Tetragonal Rb2O8IBr from first principles

This crystal was built from CsO4Br (I41/amd) by replacing 50% of the Br by I in an ordered pattern, then replacing Cs by Rb.

How was it computed?
We optimised the atoms and lattice with plane-wave r2SCAN in VASP, keeping the symmetry. For comparison we relaxed it with the hybrid HSE06 (VASP).

Computing times, on virtual CPUs of a shared Intel Xeon server
Method | k-points | One run
r2SCAN (VASP) | 4×4×4 | not given
r2SCAN (GPAW) | 4×4×4 | 8.4 min on 8 CPUs
TPSS (VASP) | 4×4×4 | not given
HSE06 (VASP) | 3×3×3 | not given
DD-r2SCANH (VASP) | 3×3×3 | not given
One run is the wall time to compute the 12-atom cell from scratch, at fixed geometry with those k-points, plus any analysis of its bands, orbitals and charges, which differs between methods. One run of DD-r2SCANH (VASP) leaves out the run for its permittivity. Semilocal runs correct the energies, forces and stresses of HSE06 (VASP) for a coarse k-mesh, and a single run's time leaves them out.

Spin-orbit coupling is left out of the properties listed below, though the crystal holds I. The formation energy's elemental references include the Br2 molecule and the I2 molecule. The HSE06 k-mesh is coarse, which can put its gap about 0.05 eV off.

Where are the atoms?
The crystal is tetragonal (I-4m2). Its primitive cell in POSCAR format:
Rb2O8IBr
1.0
0 -5.7185 0
-5.7185 0 0
2.8593 -2.8593 -6.9995
O I Br Rb
8 1 1 2
Direct
0.1868 0.0706 0.1412
0.5814 0.6838 0.3675
0.6838 0.5814 0.6325
0.0706 0.1868 0.8588
0.672 0.0706 0.1412
0.051 0.6838 0.3675
0.6838 0.051 0.6325
0.0706 0.672 0.8588
0 0 0
0.75 0.75 0.5
0.25 0.25 0.5
0.5 0.5 0

What is known of its stability?
At 0 K, PBEsol in the program VASP finds it unstable, with imaginary vibration at the zone centre (down to 69i cm⁻¹).

What does the calculation predict?
Property | Method and value
Band gap (eV) | r2SCAN gives 3.18, HSE06 gives 4.71
Formation energy (eV/atom) | r2SCAN gives −0.639, HSE06 gives −0.516
Volume per atom (Å³) | r2SCAN gives 19.07, HSE06 gives 19.98
Harmonic-mean electron mass (m_e) | r2SCAN gives 0.738

In r2SCAN the gap is direct; the valence edge is mainly O p; the conduction edge is mainly O p. In GPAW, r2SCAN gives a formation energy of −0.459 eV/atom. The hybrid DD-r2SCANH in the program VASP disagrees on the band gap, giving 7.11 eV. Local-orbital LDA in the program SIESTA disagrees on the harmonic-mean electron mass, giving 0.458 m_e. M11-L in the program VASP has no result, as it failed a test of convergence.